Relaxed structures: IrRhZnAl

Biaxial strain was applied to IrRhZnAl in the (110) plane. Positive strain is tensile. The atoms and the rest of the lattice relaxed, so that the only stress is the imposed one.

IrRhZnAl (F-43m), relaxed in optB88-vdW (VASP):
{"group": "F-43m", "cell": {"a": 6.034}, "sites": [["Al", "4d", 0.25, 0.25, 0.75], ["Ir", "4b", 0, 0, 0.5], ["Rh", "4a", 0, 0, 0], ["Zn", "4c", 0.25, 0.25, 0.25]]}

IrRhZnAl (F-43m), relaxed in OFR2 (VASP):
{"group": "F-43m", "cell": {"a": 5.963}, "sites": [["Al", "4c", 0.25, 0.25, 0.25], ["Ir", "4b", 0, 0, 0.5], ["Rh", "4a", 0, 0, 0], ["Zn", "4d", 0.25, 0.25, 0.75]]}

IrRhZnAl (F-43m), relaxed in HSEsol+SOC (our DFT code):
{"group": "F-43m", "cell": {"a": 5.927}, "sites": [["Al", "4c", 0.25, 0.25, 0.25], ["Ir", "4b", 0, 0, 0.5], ["Rh", "4a", 0, 0, 0], ["Zn", "4d", 0.25, 0.25, 0.75]]}

IrRhZnAl (F-43m), relaxed in LDA (SIESTA):
{"group": "F-43m", "cell": {"a": 5.921}, "sites": [["Al", "4c", 0.25, 0.25, 0.25], ["Ir", "4b", 0, 0, 0.5], ["Rh", "4a", 0, 0, 0], ["Zn", "4d", 0.25, 0.25, 0.75]]}

IrRhZnAl (F-43m), -0.8% biaxial strain in the (110) plane, relaxed in r2SCAN (our DFT code):
{"group": "Imm2", "cell": {"a": 4.191, "b": 4.25, "c": 5.927}, "sites": [["Al", "2b", 0, 0.5, 0.2502], ["Ir", "2a", 0, 0, 0.5003], ["Rh", "2a", 0, 0, 0.9997], ["Zn", "2b", 0, 0.5, 0.7498]]}

IrRhZnAl (F-43m), -0.8% biaxial strain in the (110) plane, relaxed in PBEsol (our DFT code):
{"group": "Imm2", "cell": {"a": 4.18, "b": 4.239, "c": 5.911}, "sites": [["Al", "2b", 0, 0.5, 0.2503], ["Ir", "2a", 0, 0, 0.5003], ["Rh", "2a", 0, 0, 0.9997], ["Zn", "2b", 0, 0.5, 0.7498]]}

IrRhZnAl (F-43m), -0.8% biaxial strain in the (110) plane, relaxed in optB88-vdW (VASP):
{"group": "Imm2", "cell": {"a": 4.232, "b": 4.293, "c": 5.985}, "sites": [["Al", "2b", 0, 0.5, 0.2503], ["Ir", "2a", 0, 0, 0.5004], ["Rh", "2a", 0, 0, 0.9996], ["Zn", "2b", 0, 0.5, 0.7498]]}

IrRhZnAl (F-43m), -0.8% biaxial strain in the (110) plane, relaxed in OFR2 (VASP):
{"group": "Imm2", "cell": {"a": 4.183, "b": 4.243, "c": 5.916}, "sites": [["Al", "2b", 0, 0.5, 0.2503], ["Ir", "2a", 0, 0, 0.5003], ["Rh", "2a", 0, 0, 0.9997], ["Zn", "2b", 0, 0.5, 0.7497]]}

IrRhZnAl (F-43m), -0.8% biaxial strain in the (110) plane, relaxed in HSE06 (our DFT code):
{"group": "Imm2", "cell": {"a": 4.187, "b": 4.245, "c": 5.921}, "sites": [["Al", "2b", 0, 0.5, 0.2503], ["Ir", "2a", 0, 0, 0.5003], ["Rh", "2a", 0, 0, 0.9996], ["Zn", "2b", 0, 0.5, 0.7498]]}

IrRhZnAl (F-43m), -0.8% biaxial strain in the (110) plane, relaxed in HSEsol+SOC (our DFT code):
{"group": "Imm2", "cell": {"a": 4.157, "b": 4.215, "c": 5.879}, "sites": [["Al", "2b", 0, 0.5, 0.2503], ["Ir", "2a", 0, 0, 0.5003], ["Rh", "2a", 0, 0, 0.9997], ["Zn", "2b", 0, 0.5, 0.7498]]}

IrRhZnAl (F-43m), -1.6% biaxial strain in the (110) plane, relaxed in r2SCAN (our DFT code):
{"group": "Imm2", "cell": {"a": 4.157, "b": 4.275, "c": 5.879}, "sites": [["Al", "2b", 0, 0.5, 0.2505], ["Ir", "2a", 0, 0, 0.5005], ["Rh", "2a", 0, 0, 0.9994], ["Zn", "2b", 0, 0.5, 0.7495]]}

IrRhZnAl (F-43m), -1.6% biaxial strain in the (110) plane, relaxed in PBEsol (our DFT code):
{"group": "Imm2", "cell": {"a": 4.146, "b": 4.264, "c": 5.864}, "sites": [["Al", "2b", 0, 0.5, 0.2505], ["Ir", "2a", 0, 0, 0.5005], ["Rh", "2a", 0, 0, 0.9994], ["Zn", "2b", 0, 0.5, 0.7495]]}

IrRhZnAl (F-43m), -1.6% biaxial strain in the (110) plane, relaxed in optB88-vdW (VASP):
{"group": "Imm2", "cell": {"a": 4.198, "b": 4.32, "c": 5.937}, "sites": [["Al", "2b", 0, 0.5, 0.2505], ["Ir", "2a", 0, 0, 0.5007], ["Rh", "2a", 0, 0, 0.9993], ["Zn", "2b", 0, 0.5, 0.7495]]}

IrRhZnAl (F-43m), -1.6% biaxial strain in the (110) plane, relaxed in OFR2 (VASP):
{"group": "Imm2", "cell": {"a": 4.149, "b": 4.269, "c": 5.868}, "sites": [["Al", "2b", 0, 0.5, 0.2506], ["Ir", "2a", 0, 0, 0.5005], ["Rh", "2a", 0, 0, 0.9994], ["Zn", "2b", 0, 0.5, 0.7495]]}

IrRhZnAl (F-43m), -1.6% biaxial strain in the (110) plane, relaxed in HSE06 (our DFT code):
{"group": "Imm2", "cell": {"a": 4.153, "b": 4.269, "c": 5.874}, "sites": [["Al", "2b", 0, 0.5, 0.7495], ["Ir", "2a", 0, 0, 0.4994], ["Rh", "2a", 0, 0, 0.0007], ["Zn", "2b", 0, 0.5, 0.2505]]}

IrRhZnAl (F-43m), -1.6% biaxial strain in the (110) plane, relaxed in HSEsol+SOC (our DFT code):
{"group": "Imm2", "cell": {"a": 4.124, "b": 4.239, "c": 5.832}, "sites": [["Al", "2b", 0, 0.5, 0.7494], ["Ir", "2a", 0, 0, 0.4995], ["Rh", "2a", 0, 0, 0.0006], ["Zn", "2b", 0, 0.5, 0.2505]]}

IrRhZnAl (F-43m), -2.4% biaxial strain in the (110) plane, relaxed in r2SCAN (our DFT code):
{"group": "Imm2", "cell": {"a": 4.123, "b": 4.3, "c": 5.831}, "sites": [["Al", "2b", 0, 0.5, 0.2508], ["Ir", "2a", 0, 0, 0.5007], ["Rh", "2a", 0, 0, 0.9992], ["Zn", "2b", 0, 0.5, 0.7493]]}

IrRhZnAl (F-43m), -2.4% biaxial strain in the (110) plane, relaxed in PBEsol (our DFT code):
{"group": "Imm2", "cell": {"a": 4.113, "b": 4.289, "c": 5.816}, "sites": [["Al", "2b", 0, 0.5, 0.2508], ["Ir", "2a", 0, 0, 0.5007], ["Rh", "2a", 0, 0, 0.9992], ["Zn", "2b", 0, 0.5, 0.7493]]}

IrRhZnAl (F-43m), -2.4% biaxial strain in the (110) plane, relaxed in optB88-vdW (VASP):
{"group": "Imm2", "cell": {"a": 4.164, "b": 4.347, "c": 5.889}, "sites": [["Al", "2b", 0, 0.5, 0.7492], ["Ir", "2a", 0, 0, 0.499], ["Rh", "2a", 0, 0, 0.001], ["Zn", "2b", 0, 0.5, 0.2507]]}

IrRhZnAl (F-43m), -2.4% biaxial strain in the (110) plane, relaxed in OFR2 (VASP):
{"group": "Imm2", "cell": {"a": 4.116, "b": 4.293, "c": 5.82}, "sites": [["Al", "2b", 0, 0.5, 0.2508], ["Ir", "2a", 0, 0, 0.5007], ["Rh", "2a", 0, 0, 0.9992], ["Zn", "2b", 0, 0.5, 0.7492]]}

IrRhZnAl (F-43m), -2.4% biaxial strain in the (110) plane, relaxed in HSE06 (our DFT code):
{"group": "Imm2", "cell": {"a": 4.12, "b": 4.293, "c": 5.826}, "sites": [["Al", "2b", 0, 0.5, 0.2508], ["Ir", "2a", 0, 0, 0.5009], ["Rh", "2a", 0, 0, 0.999], ["Zn", "2b", 0, 0.5, 0.7493]]}

IrRhZnAl (F-43m), -2.4% biaxial strain in the (110) plane, relaxed in HSEsol+SOC (our DFT code):
{"group": "Imm2", "cell": {"a": 4.09, "b": 4.263, "c": 5.785}, "sites": [["Al", "2b", 0, 0.5, 0.2508], ["Ir", "2a", 0, 0, 0.5008], ["Rh", "2a", 0, 0, 0.9991], ["Zn", "2b", 0, 0.5, 0.7493]]}

IrRhZnAl (F-43m), -2.4% biaxial strain in the (110) plane, relaxed in LDA (SIESTA):
{"group": "Imm2", "cell": {"a": 4.086, "b": 4.261, "c": 5.779}, "sites": [["Al", "2b", 0, 0.5, 0.7491], ["Ir", "2a", 0, 0, 0.4993], ["Rh", "2a", 0, 0, 0.0007], ["Zn", "2b", 0, 0.5, 0.2509]]}

IrRhZnAl (F-43m), -2.4% biaxial strain in the (110) plane, other dimensions held, relaxed in r2SCAN (our DFT code):
{"group": "Imm2", "cell": {"a": 4.123, "b": 4.225, "c": 5.831}, "sites": [["Al", "2b", 0, 0.5, 0.2505], ["Ir", "2a", 0, 0, 0.5004], ["Rh", "2a", 0, 0, 0.9995], ["Zn", "2b", 0, 0.5, 0.7496]]}

IrRhZnAl (F-43m), -2.4% biaxial strain in the (110) plane, other dimensions held, relaxed in PBEsol (our DFT code):
{"group": "Imm2", "cell": {"a": 4.113, "b": 4.214, "c": 5.816}, "sites": [["Al", "2b", 0, 0.5, 0.2505], ["Ir", "2a", 0, 0, 0.5004], ["Rh", "2a", 0, 0, 0.9995], ["Zn", "2b", 0, 0.5, 0.7496]]}

IrRhZnAl (F-43m), -2.4% biaxial strain in the (110) plane, other dimensions held, relaxed in optB88-vdW (VASP):
{"group": "Imm2", "cell": {"a": 4.164, "b": 4.266, "c": 5.889}, "sites": [["Al", "2b", 0, 0.5, 0.7495], ["Ir", "2a", 0, 0, 0.4995], ["Rh", "2a", 0, 0, 0.0006], ["Zn", "2b", 0, 0.5, 0.2504]]}

IrRhZnAl (F-43m), -2.4% biaxial strain in the (110) plane, other dimensions held, relaxed in OFR2 (VASP):
{"group": "Imm2", "cell": {"a": 4.116, "b": 4.217, "c": 5.82}, "sites": [["Al", "2b", 0, 0.5, 0.2505], ["Ir", "2a", 0, 0, 0.5004], ["Rh", "2a", 0, 0, 0.9995], ["Zn", "2b", 0, 0.5, 0.7496]]}

IrRhZnAl (F-43m), -2.4% biaxial strain in the (110) plane, other dimensions held, relaxed in HSE06 (our DFT code):
{"group": "Imm2", "cell": {"a": 4.12, "b": 4.221, "c": 5.826}, "sites": [["Al", "2b", 0, 0.5, 0.2505], ["Ir", "2a", 0, 0, 0.5005], ["Rh", "2a", 0, 0, 0.9994], ["Zn", "2b", 0, 0.5, 0.7496]]}

IrRhZnAl (F-43m), -2.4% biaxial strain in the (110) plane, other dimensions held, relaxed in HSEsol+SOC (our DFT code):
{"group": "Imm2", "cell": {"a": 4.09, "b": 4.191, "c": 5.785}, "sites": [["Al", "2b", 0, 0.5, 0.2505], ["Ir", "2a", 0, 0, 0.5005], ["Rh", "2a", 0, 0, 0.9995], ["Zn", "2b", 0, 0.5, 0.7496]]}
